Relaxed structures: Hf3S5Te

In Hf3S5Te, every Hf atom was replaced by Ge, Mo or Sn. Each began in the structure of Hf3S5Te, and the atoms and the lattice relaxed within its symmetry.

Hf3S5Te (P3m1), relaxed in r2SCAN+rVV10 (VASP):
{"group": "P3m1", "cell": {"a": 3.672, "c": 18.17}, "sites": [["Hf", "1a", 0, 0, 0.3435], ["Hf", "1a", 0, 0, 0.6644], ["Hf", "1a", 0, 0, 0.9814], ["S", "1b", "1/3", "2/3", 0.4211], ["S", "1b", "1/3", "2/3", 0.7424], ["S", "1c", "2/3", "1/3", 0.2653], ["S", "1c", "2/3", "1/3", 0.5866], ["S", "1c", "2/3", "1/3", 0.9076], ["Te", "1b", "1/3", "2/3", 0.0876]]}

Ge3S5Te (P3m1), relaxed in rev-vdW-DF2 (VASP):
{"group": "P3m1", "cell": {"a": 3.45, "c": 18.267}, "sites": [["Ge", "1a", 0, 0, 0.3459], ["Ge", "1a", 0, 0, 0.6629], ["Ge", "1a", 0, 0, 0.9736], ["S", "1b", "1/3", "2/3", 0.4219], ["S", "1b", "1/3", "2/3", 0.7397], ["S", "1c", "2/3", "1/3", 0.2683], ["S", "1c", "2/3", "1/3", 0.5866], ["S", "1c", "2/3", "1/3", 0.8997], ["Te", "1b", "1/3", "2/3", 0.1015]]}

Mo3S5Te (P3m1), unstable to distortion according to a learned potential, relaxed in rev-vdW-DF2 (VASP):
{"group": "P3m1", "cell": {"a": 3.244, "c": 18.504}, "sites": [["Mo", "1a", 0, 0, 0.3487], ["Mo", "1a", 0, 0, 0.6644], ["Mo", "1a", 0, 0, 0.977], ["S", "1b", "1/3", "2/3", 0.4325], ["S", "1b", "1/3", "2/3", 0.7481], ["S", "1c", "2/3", "1/3", 0.2647], ["S", "1c", "2/3", "1/3", 0.5806], ["S", "1c", "2/3", "1/3", 0.8963], ["Te", "1b", "1/3", "2/3", 0.0878]]}

Sn3S5Te (P3m1), relaxed in rev-vdW-DF2 (VASP):
{"group": "P3m1", "cell": {"a": 3.735, "c": 18.152}, "sites": [["S", "1b", "1/3", "2/3", 0.4259], ["S", "1b", "1/3", "2/3", 0.7447], ["S", "1c", "2/3", "1/3", 0.2634], ["S", "1c", "2/3", "1/3", 0.5827], ["S", "1c", "2/3", "1/3", 0.9002], ["Sn", "1a", 0, 0, 0.3453], ["Sn", "1a", 0, 0, 0.6637], ["Sn", "1a", 0, 0, 0.981], ["Te", "1b", "1/3", "2/3", 0.0931]]}

Ge3S5Te (P3m1), held on the lattice of Hf3S5Te, relaxed in r2SCAN+rVV10 (VASP):
{"group": "P3m1", "cell": {"a": 3.672, "c": 18.17}, "sites": [["Ge", "1a", 0, 0, 0.3469], ["Ge", "1a", 0, 0, 0.6629], ["Ge", "1a", 0, 0, 0.9799], ["S", "1b", "1/3", "2/3", 0.4192], ["S", "1b", "1/3", "2/3", 0.7356], ["S", "1c", "2/3", "1/3", 0.2738], ["S", "1c", "2/3", "1/3", 0.5905], ["S", "1c", "2/3", "1/3", 0.9085], ["Te", "1b", "1/3", "2/3", 0.0827]]}

Ge3S5Te (P3m1), held on the lattice of Hf3S5Te, relaxed in rev-vdW-DF2 (VASP):
{"group": "P3m1", "cell": {"a": 3.65, "c": 18.067}, "sites": [["Ge", "1a", 0, 0, 0.3479], ["Ge", "1a", 0, 0, 0.6624], ["Ge", "1a", 0, 0, 0.9726], ["S", "1b", "1/3", "2/3", 0.4225], ["S", "1b", "1/3", "2/3", 0.7377], ["S", "1c", "2/3", "1/3", 0.272], ["S", "1c", "2/3", "1/3", 0.5877], ["S", "1c", "2/3", "1/3", 0.9004], ["Te", "1b", "1/3", "2/3", 0.0968]]}
